Relaxed structures: MnNi3Al2

The Al and Mn atoms of MnNi3Al2 were arranged in different patterns on the sites that they share. All patterns used one cell of 12 atoms with 6 of these sites, and the atoms and the lattice relaxed.

MnNi3Al2 (P4/mmm), spin-polarized, relaxed in PBEsol (VASP):
{"group": "P4/mmm", "cell": {"a": 2.883, "c": 8.483}, "sites": [["Al", "2h", 0.5, 0.5, 0.1684], ["Mn", "1d", 0.5, 0.5, 0.5], ["Ni", "1a", 0, 0, 0], ["Ni", "2g", 0, 0, 0.3331]]}

MnNi3Al2 (I4/mmm), I4/mmm order with 56% unlike pairs, spin-polarized, relaxed in PBEsol (VASP):
{"group": "I4/mmm", "cell": {"a": 4.028, "c": 17.324}, "sites": [["Al", "4e", 0, 0, 0.2483], ["Al", "4e", 0, 0, 0.4163], ["Mn", "4e", 0, 0, 0.0834], ["Ni", "4c", 0, 0.5, 0], ["Ni", "8g", 0, 0.5, 0.1675]]}
